Computed properties of HfGeSn2O8 (Pmm2)

This crystal was built from HfZrTi2O8 (Pmm2; itself made from HfO2 by substitution) by replacing Zr by Ge, then replacing Ti by Sn.

We optimised the atoms and lattice with plane-wave r2SCAN+rVV10 in our DFT code, keeping the symmetry. For comparison we relaxed it with rVV10 (our DFT code).

Computing times, on virtual CPUs of a shared Intel Xeon (Granite Rapids) server
Method | k-points | One run
r2SCAN+rVV10 (our DFT code) | 8×10×3 | 2.2 min on 2 CPUs
r2SCAN+rVV10 (VASP) | 8×10×3 | not given
rVV10 (our DFT code) | 8×10×3 | 2.3 min on 1 CPU
r2SCAN (our DFT code) | 8×10×3 | 1.9 min on 1 CPU
One run is the wall time to compute the 12-atom cell from scratch, at fixed geometry with those k-points, plus any analysis of its bands, orbitals and charges, which differs between methods.

The cell's proportions changed by 23% as it relaxed. A machine-learned potential finds that this structure, once disturbed, distorts and gains at least 142 meV per atom.

Property | r2SCAN+rVV10 | rVV10
Band gap (eV) | 1.52 | 0.52
Formation energy (eV/atom) | −2.179 | −2.051
Volume per atom (Å³) | 10.89 | 11.58
Harmonic-mean electron mass (m_e) | 0.258 | 0.178
Harmonic-mean hole mass (m_e) | 1.71 | 1.61

In r2SCAN+rVV10 the gap is direct; the valence edge is mainly O p; the conduction edge is mainly Ge s, O p and O s.

The crystal is orthorhombic (Pmm2). Its primitive cell in JSON:
{"lattice_angstrom": [[3.4218, 0.0, 0.0], [0.0, 0.0, 3.5315], [0.0, -10.8131, 0.0]], "species": ["O", "O", "O", "O", "O", "O", "O", "O", "Sn", "Sn", "Ge", "Hf"], "fractional": [[0.0, 0.5, 0.343], [0.5, 0.0, 0.4127], [0.5, 0.0, 0.1612], [0.0, 0.5, 0.0883], [0.0, 0.5, 0.8236], [0.5, 0.0, 0.9094], [0.5, 0.0, 0.6707], [0.0, 0.5, 0.5915], [0.5, 0.5, 0.249], [0.0, 0.0, 0.0006], [0.5, 0.5, 0.7449], [0.0, 0.0, 0.505]]}

Hf has 8 O at 1.98 to 2.49 Å; Sn has 8 O at 1.97 to 2.60 Å; Ge has 8 O at 1.91 to 2.51 Å.